Relaxed structures: Mo2SeTe3

Biaxial strain was applied to Mo2SeTe3 in the (0001) plane. Positive strain is tensile. The atoms and the rest of the lattice relaxed, so that the only stress is the imposed one.

Mo2SeTe3 (P-6m2), -1% biaxial strain in the (0001) plane, relaxed in rev-vdW-DF2 (VASP):
{"group": "P-6m2", "cell": {"a": 3.44, "c": 27.74}, "sites": [["Mo", "1a", 0, 0, 0], ["Mo", "1b", 0, 0, 0.5], ["Mo", "2h", "1/3", "2/3", 0.2424], ["Se", "2g", 0, 0, 0.1841], ["Te", "2g", 0, 0, 0.3095], ["Te", "2h", "1/3", "2/3", 0.0667], ["Te", "2h", "1/3", "2/3", 0.4332]]}

Mo2SeTe3 (P-6m2), -0.5% biaxial strain in the (0001) plane, relaxed in rev-vdW-DF2 (VASP):
{"group": "P-6m2", "cell": {"a": 3.458, "c": 27.672}, "sites": [["Mo", "1a", 0, 0, 0], ["Mo", "1b", 0, 0, 0.5], ["Mo", "2h", "1/3", "2/3", 0.2424], ["Se", "2g", 0, 0, 0.1841], ["Te", "2g", 0, 0, 0.3095], ["Te", "2h", "1/3", "2/3", 0.0667], ["Te", "2h", "1/3", "2/3", 0.4333]]}

Mo2SeTe3 (P-6m2), +0.5% biaxial strain in the (0001) plane, relaxed in rev-vdW-DF2 (VASP):
{"group": "P-6m2", "cell": {"a": 3.493, "c": 27.54}, "sites": [["Mo", "1a", 0, 0, 0], ["Mo", "1b", 0, 0, 0.5], ["Mo", "2h", "1/3", "2/3", 0.2423], ["Se", "2g", 0, 0, 0.1842], ["Te", "2g", 0, 0, 0.3093], ["Te", "2h", "1/3", "2/3", 0.0665], ["Te", "2h", "1/3", "2/3", 0.4335]]}

Mo2SeTe3 (P-6m2), +1% biaxial strain in the (0001) plane, relaxed in rev-vdW-DF2 (VASP):
{"group": "P-6m2", "cell": {"a": 3.51, "c": 27.471}, "sites": [["Mo", "1a", 0, 0, 0], ["Mo", "1b", 0, 0, 0.5], ["Mo", "2h", "1/3", "2/3", 0.2423], ["Se", "2g", 0, 0, 0.1843], ["Te", "2g", 0, 0, 0.3092], ["Te", "2h", "1/3", "2/3", 0.0664], ["Te", "2h", "1/3", "2/3", 0.4336]]}

Mo2SeTe3 (P-6m2), +1% biaxial strain in the (0001) plane, other dimensions held, relaxed in rev-vdW-DF2 (VASP):
{"group": "P-6m2", "cell": {"a": 3.51, "c": 27.603}, "sites": [["Mo", "1a", 0, 0, 0], ["Mo", "1b", 0, 0, 0.5], ["Mo", "2h", "1/3", "2/3", 0.2424], ["Se", "2g", 0, 0, 0.1846], ["Te", "2g", 0, 0, 0.3089], ["Te", "2h", "1/3", "2/3", 0.0661], ["Te", "2h", "1/3", "2/3", 0.4339]]}
